Trigonal In5B2N5P2 from first principles

This crystal was derived from Al5B2N5P2 (R3m; itself made from AlN by substitution) by replacing Al by In.

r2SCAN+rVV10: meta-GGA DFT (VASP), gave the structure
rev-vdW-DF2: plane-wave DFT (VASP), relaxed for itself

Computing times, on virtual CPUs of a shared Intel Xeon server
Method | k-points | One run
r2SCAN+rVV10 (VASP) | 10×10×10 | 5.3 min on 16 CPUs
rev-vdW-DF2 (VASP) | 10×10×10 | 3.9 min on 16 CPUs
r2SCAN-L (VASP) | 10×10×10 | 22 min on 8 CPUs
One run is the wall time to compute the 14-atom cell from scratch, at fixed geometry with those k-points, plus any analysis of its bands, orbitals and charges, which differs between methods.

An atom moved by 1.7 Å as the cell relaxed, so its bonds may not be those that it was built with. A machine-learned potential finds that this structure, once disturbed, distorts and gains at least 275 meV per atom. The formation energy's elemental references include orthorhombic P. The density of states is a broadened average over interpolated bands, and can be 20% or more from the value at the Fermi level itself.

Property | Method and value
Formation energy (eV/atom) | r2SCAN+rVV10 gives 0.289, rev-vdW-DF2 gives 0.355
Volume per atom (Å³) | r2SCAN+rVV10 gives 14.33, rev-vdW-DF2 gives 14.45
Density of states within 0.4 eV of E_F (states/eV per atom) | r2SCAN+rVV10 gives 0.18, rev-vdW-DF2 gives 0.25

It has no band gap in r2SCAN+rVV10.

In r2SCAN+rVV10 it is unstable against its elements.

The crystal is trigonal (R3m). Its primitive cell in extended XYZ format, in Å:
14
Lattice="3.1245 0 0 -1.5622 -2.7059 0 0 1.8039 -23.7256" pbc="T T T"
B 1.562 -0.902 -7.562
B 0 -1.804 -9.67
N 0 0 -1.221
N 1.562 -0.902 -3.982
N 0 -1.804 -8.089
N 1.562 -0.902 -13.928
N 1.562 0.902 -19.174
In 0 -1.804 -2.52
In 0 0 -5.34
In 0 0 -12.924
In 1.562 -0.902 -16.08
In 1.562 0.902 -23.419
P 0 0 -10.38
P 0 0 -19.926